Relaxed structures: BaSrRu2O6

Films of BaSrRu2O6 with (100) faces were cut to different thicknesses. Each has the bulk's composition, and bare surfaces. The in-plane lattice was held at the bulk's, and all atoms relaxed.

BaSrRu2O6 (I-42m), spin-polarized, relaxed in r2SCAN:
{"group": "I-42m", "cell": {"a": 5.602, "c": 8.007}, "sites": [["Ba", "2b", 0, 0, 0.5], ["O", "4c", 0, 0.5, 0], ["O", "8i", 0.2214, 0.2214, 0.2416], ["Ru", "4d", 0, 0.5, 0.25], ["Sr", "2a", 0, 0, 0]]}

BaSrRu2O6 (I-42m), spin-polarized, relaxed in PBEsol:
{"group": "I-42m", "cell": {"a": 5.559, "c": 7.933}, "sites": [["Ba", "2b", 0, 0, 0.5], ["O", "4c", 0, 0.5, 0], ["O", "8i", 0.2172, 0.2172, 0.241], ["Ru", "4d", 0, 0.5, 0.25], ["Sr", "2a", 0, 0, 0]]}

The (100) surface of BaSrRu2O6 (I-42m), 5.6 Å film, spin-polarized, relaxed in r2SCAN:
20
Lattice="8.0075 0 0 0 5.6022 0 0 0 18.1932" pbc="T T F"
O 2.153 1.481 6.613
O 5.855 4.121 6.613
Ba 0 2.801 7.311
O 0 0 7.73
Sr 4.004 2.801 7.666
Ru 2.032 0.13 7.848
Ru 5.975 5.472 7.848
O 4.004 0 7.984
O 6 1.728 8.646
O 2.008 3.874 8.646
O 1.996 1.073 9.547
O 6.011 4.529 9.547
O 0 2.801 10.209
Ru 6.036 2.671 10.345
Ru 1.972 2.931 10.345
Sr 0 0 10.527
O 4.004 2.801 10.463
Ba 4.004 0 10.882
O 6.157 1.32 11.581
O 1.851 4.282 11.581

The (100) surface of BaSrRu2O6 (I-42m), 5.6 Å film, spin-polarized, relaxed in PBEsol (doubtful):
20
Lattice="7.9327 0 0 0 5.5586 0 0 0 18.1932" pbc="T T F"
O 2.094 1.419 6.584
O 5.839 4.14 6.584
Ba 0 2.779 7.265
Sr 3.966 2.779 7.559
O 0 0 7.856
O 3.966 0 7.936
Ru 2.017 0.11 7.868
Ru 5.916 5.448 7.868
O 5.938 1.798 8.548
O 1.994 3.76 8.548
O 1.972 0.981 9.646
O 5.961 4.578 9.646
Ru 5.983 2.669 10.325
O 0 2.779 10.257
O 3.966 2.779 10.337
Ru 1.95 2.89 10.325
Sr 0 0 10.634
Ba 3.966 0 10.929
O 6.06 1.361 11.609
O 1.872 4.198 11.609

The (100) surface of BaSrRu2O6 (I-42m), 8.3 Å film, spin-polarized, relaxed in r2SCAN:
30
Lattice="8.0075 0 0 0 5.6022 0 0 0 20.9725" pbc="T T F"
O 2.108 1.563 6.605
O 5.899 4.039 6.605
Ba 0 2.801 7.524
O 0 0 7.663
O 4.004 0 7.679
Sr 4.004 2.801 7.696
Ru 2.017 0.151 7.769
Ru 5.99 5.451 7.769
O 5.958 1.632 8.801
O 2.049 3.97 8.801
O 1.888 1.138 9.404
O 6.119 4.464 9.404
Sr 0 0 10.486
Ba 4.004 0 10.486
O 0 2.801 10.486
Ru 1.985 2.801 10.486
O 4.004 2.801 10.486
Ru 6.023 2.801 10.486
O 6.119 1.138 11.568
O 1.888 4.464 11.568
O 2.049 1.632 12.171
O 5.958 3.97 12.171
Ru 5.99 0.151 13.203
Ru 2.017 5.451 13.203
O 0 0 13.31
O 4.004 0 13.293
Sr 4.004 2.801 13.277
Ba 0 2.801 13.449
O 5.899 1.563 14.368
O 2.108 4.039 14.368

The (100) surface of BaSrRu2O6 (I-42m), 8.3 Å film, spin-polarized, relaxed in PBEsol (doubtful):
30
Lattice="7.9327 0 0 0 5.5586 0 0 0 20.9725" pbc="T T F"
O 2.058 1.568 6.628
O 5.874 3.99 6.628
O 3.966 0 7.613
Ba 0 2.779 7.601
O 0 0 7.739
Sr 3.966 2.779 7.655
Ru 2.011 0.146 7.79
Ru 5.922 5.413 7.79
O 5.859 1.623 8.804
O 2.074 3.935 8.804
O 1.877 1.127 9.441
O 6.056 4.431 9.441
Sr 0 0 10.486
Ba 3.966 0 10.486
O 0 2.779 10.486
Ru 1.987 2.779 10.486
O 3.966 2.779 10.486
Ru 5.946 2.779 10.486
O 6.056 1.127 11.531
O 1.877 4.431 11.531
O 2.074 1.623 12.168
O 5.859 3.935 12.168
O 0 0 13.234
Ru 5.922 0.146 13.182
Ru 2.011 5.413 13.182
Sr 3.966 2.779 13.317
O 3.966 0 13.359
Ba 0 2.779 13.372
O 5.874 1.568 14.345
O 2.058 3.99 14.345

The (100) surface of BaSrRu2O6 (I-42m), 11.1 Å film, spin-polarized, relaxed in r2SCAN:
40
Lattice="8.0075 0 0 0 5.6022 0 0 0 23.7517" pbc="T T F"
O 2.129 1.579 6.601
O 5.879 4.024 6.601
Ba 0 2.801 7.488
O 0 0 7.556
O 4.004 0 7.706
Sr 4.004 2.801 7.702
Ru 2.009 0.154 7.752
Ru 5.998 5.448 7.752
O 5.993 1.61 8.809
O 2.015 3.992 8.809
O 1.857 1.147 9.377
O 6.151 4.455 9.377
O 0 2.801 10.447
Ru 1.983 2.814 10.432
O 4.004 2.801 10.372
Ru 6.025 2.788 10.432
Ba 4.004 0 10.524
Sr 0 0 10.582
O 6.078 1.213 11.684
O 1.93 4.389 11.684
O 2.074 1.588 12.067
O 5.934 4.014 12.067
Ba 0 2.801 13.228
Sr 4.004 2.801 13.169
Ru 2.021 0.013 13.32
O 4.004 0 13.304
Ru 5.987 5.589 13.32
O 0 0 13.38
O 5.86 1.654 14.374
O 2.147 3.948 14.374
O 1.989 1.191 14.943
O 6.018 4.411 14.943
Sr 0 0 16.049
Ru 6.013 2.647 16
O 0 2.801 16.046
Ru 1.994 2.956 16
O 4.004 2.801 16.196
Ba 4.004 0 16.263
O 6.132 1.223 17.151
O 1.875 4.38 17.151

The (100) surface of BaSrRu2O6 (I-42m), 11.1 Å film, spin-polarized, relaxed in PBEsol (doubtful):
40
Lattice="7.9327 0 0 0 5.5586 0 0 0 23.7517" pbc="T T F"
O 2.089 1.582 6.627
O 5.843 3.977 6.627
O 0 0 7.604
Ba 0 2.779 7.552
O 3.966 0 7.699
Sr 3.966 2.779 7.702
Ru 1.993 0.143 7.768
Ru 5.939 5.415 7.768
O 5.92 1.6 8.832
O 2.013 3.958 8.832
O 1.846 1.12 9.425
O 6.087 4.439 9.425
O 0 2.779 10.449
Ru 1.973 2.785 10.434
O 3.966 2.779 10.378
Ru 5.96 2.774 10.434
Ba 3.966 0 10.536
Sr 0 0 10.596
O 6.013 1.195 11.669
O 1.919 4.364 11.669
O 2.047 1.585 12.082
O 5.886 3.974 12.082
Ba 0 2.779 13.216
Sr 3.966 2.779 13.156
Ru 1.993 0.005 13.318
O 3.966 0 13.303
Ru 5.939 5.553 13.318
O 0 0 13.374
O 5.812 1.66 14.326
O 2.12 3.899 14.326
O 1.953 1.179 14.92
O 5.979 4.379 14.92
Sr 0 0 16.049
Ru 5.96 2.636 15.983
Ru 1.973 2.923 15.983
O 0 2.779 16.053
O 3.966 2.779 16.147
Ba 3.966 0 16.2
O 6.056 1.197 17.125
O 1.877 4.361 17.125
